Relaxed structures: AgCu2I4

Superlattices of AgCu2I4 and AgCu2Br4 were built with (001) interfaces. Each has n planes of I and then n of Br, and n was varied. Each stands free: its atoms and lattice relaxed, so the two kinds of layer share one in-plane lattice. The two pure crystals are given unstrained, in the same structure.

AgCu2I2Br2 (Cmm2), 1 + 1 superlattice, relaxed in PBEsol (VASP):
{"group": "Cmm2", "cell": {"a": 7.892, "b": 8.199, "c": 6.141}, "sites": [["Ag", "2a", 0, 0, 0.018], ["Br", "4e", 0, 0.2614, 0.2655], ["Cu", "4c", 0.25, 0.25, 0.49], ["I", "4d", 0.233, 0.5, 0.7355]]}

AgCu2I2Br2 (P-42m), 2 + 2 superlattice, relaxed in PBEsol (VASP):
{"group": "P-42m", "cell": {"a": 5.726, "c": 12.069}, "sites": [["Ag", "2g", 0, 0, 0.2334], ["Br", "4n", 0.2636, 0.2636, 0.8917], ["Cu", "2e", 0, 0.5, 0], ["Cu", "2f", 0, 0.5, 0.5], ["I", "4n", 0.2666, 0.2666, 0.3726]]}

AgCu2Br4 (P-42m), relaxed in PBEsol (VASP):
{"group": "P-42m", "cell": {"a": 5.499, "c": 5.986}, "sites": [["Ag", "1a", 0, 0, 0], ["Br", "4n", 0.2654, 0.2654, 0.2672], ["Cu", "2f", 0, 0.5, 0.5]]}
